Relaxed structures: CsCdF3

In strained CsCdF3, one Cs atom in 8 was replaced by Ca, Sr or Ba. All runs used one cell of 40 atoms, in which the atoms and the lattice normal to the strained plane relaxed.

CsCdF3 (R-3m), under +3% of biaxial strain in the (111) plane (on the ordered crystal's own axes), relaxed in PBE (VASP):
{"group": "R-3m", "cell": {"a": 6.64, "c": 7.685}, "sites": [["Cd", "3b", 0, 0, 0.5], ["Cs", "3a", 0, 0, 0], ["F", "9e", 0, 0.5, 0]]}

CsCdF3 (R-3m), under +3% of biaxial strain in the (111) plane (on the ordered crystal's own axes), relaxed in AM05 (SIESTA):
{"group": "R-3m", "cell": {"a": 6.64, "c": 7.514}, "sites": [["Cd", "3b", 0, 0, 0.5], ["Cs", "3a", 0, 0, 0], ["F", "9e", 0, 0.5, 0]]}

Ca substituting for Cs in CsCdF3 (R-3m), under +3% of biaxial strain in the (111) plane (on the ordered crystal's own axes), 1 in 8, spin-polarized, relaxed in PBE (VASP):
{"group": "R-3m", "cell": {"a": 13.281, "c": 15.13}, "sites": [["Ca", "3a", 0, 0, 0], ["Cd", "6c", 0, 0, 0.2329], ["Cd", "18h", 0.0058, 0.5029, 0.2555], ["Cs", "3b", 0, 0, 0.5], ["Cs", "9d", 0, 0.5, 0.5], ["Cs", "9e", 0, 0.5, 0], ["F", "18f", 0, 0.2686, 0], ["F", "18g", 0, 0.2452, 0.5], ["F", "18h", 0.0709, 0.1418, 0.1202], ["F", "18h", 0.0814, 0.1627, 0.6807]]}

Ca substituting for Cs in CsCdF3 (R-3m), under +3% of biaxial strain in the (111) plane (on the ordered crystal's own axes), 1 in 8, spin-polarized, relaxed in AM05 (SIESTA):
{"group": "R-3m", "cell": {"a": 13.281, "c": 14.798}, "sites": [["Ca", "3a", 0, 0, 0], ["Cd", "6c", 0, 0, 0.234], ["Cd", "18h", 0.0054, 0.5027, 0.2554], ["Cs", "3b", 0, 0, 0.5], ["Cs", "9d", 0, 0.5, 0.5], ["Cs", "9e", 0, 0.5, 0], ["F", "18f", 0, 0.2689, 0], ["F", "18g", 0, 0.2447, 0.5], ["F", "18h", 0.0708, 0.1416, 0.1209], ["F", "18h", 0.0815, 0.1631, 0.6804]]}

Sr substituting for Cs in CsCdF3 (R-3m), under +3% of biaxial strain in the (111) plane (on the ordered crystal's own axes), 1 in 8, spin-polarized, relaxed in PBE (VASP):
{"group": "R-3m", "cell": {"a": 13.281, "c": 15.301}, "sites": [["Cd", "6c", 0, 0, 0.2417], ["Cd", "18h", 0.0026, 0.5013, 0.2527], ["Cs", "3b", 0, 0, 0.5], ["Cs", "9d", 0, 0.5, 0.5], ["Cs", "9e", 0, 0.5, 0], ["F", "18f", 0, 0.2521, 0], ["F", "18g", 0, 0.2493, 0.5], ["F", "18h", 0.0732, 0.1463, 0.1364], ["F", "18h", 0.0826, 0.1653, 0.6744], ["Sr", "3a", 0, 0, 0]]}

Sr substituting for Cs in CsCdF3 (R-3m), under +3% of biaxial strain in the (111) plane (on the ordered crystal's own axes), 1 in 8, spin-polarized, relaxed in AM05 (SIESTA):
{"group": "R-3m", "cell": {"a": 13.281, "c": 14.957}, "sites": [["Cd", "6c", 0, 0, 0.2425], ["Cd", "18h", 0.0022, 0.5011, 0.2526], ["Cs", "3b", 0, 0, 0.5], ["Cs", "9d", 0, 0.5, 0.5], ["Cs", "9e", 0, 0.5, 0], ["F", "18f", 0, 0.253, 0], ["F", "18g", 0, 0.2493, 0.5], ["F", "18h", 0.0731, 0.1461, 0.1364], ["F", "18h", 0.0827, 0.1654, 0.6741], ["Sr", "3a", 0, 0, 0]]}

Ba substituting for Cs in CsCdF3 (R-3m), under +3% of biaxial strain in the (111) plane (on the ordered crystal's own axes), 1 in 8, relaxed in PBE (VASP):
{"group": "R-3m", "cell": {"a": 13.281, "c": 15.433}, "sites": [["Ba", "3a", 0, 0, 0], ["Cd", "6c", 0, 0, 0.2508], ["Cd", "18h", 0.0015, 0.5008, 0.75], ["Cs", "3b", 0, 0, 0.5], ["Cs", "9d", 0, 0.5, 0.5], ["Cs", "9e", 0, 0.5, 0], ["F", "18f", 0, 0.2328, 0], ["F", "18g", 0, 0.2545, 0.5], ["F", "18h", 0.0765, 0.153, 0.1538], ["F", "18h", 0.0843, 0.1687, 0.668]]}

Ba substituting for Cs in CsCdF3 (R-3m), under +3% of biaxial strain in the (111) plane (on the ordered crystal's own axes), 1 in 8, relaxed in AM05 (SIESTA):
{"group": "R-3m", "cell": {"a": 13.281, "c": 15.076}, "sites": [["Ba", "3a", 0, 0, 0], ["Cd", "6c", 0, 0, 0.2516], ["Cd", "18h", 0.0021, 0.501, 0.7502], ["Cs", "3b", 0, 0, 0.5], ["Cs", "9d", 0, 0.5, 0.5], ["Cs", "9e", 0, 0.5, 0], ["F", "18f", 0, 0.2327, 0], ["F", "18g", 0, 0.2551, 0.5], ["F", "18h", 0.0764, 0.1528, 0.1542], ["F", "18h", 0.0843, 0.1685, 0.6672]]}
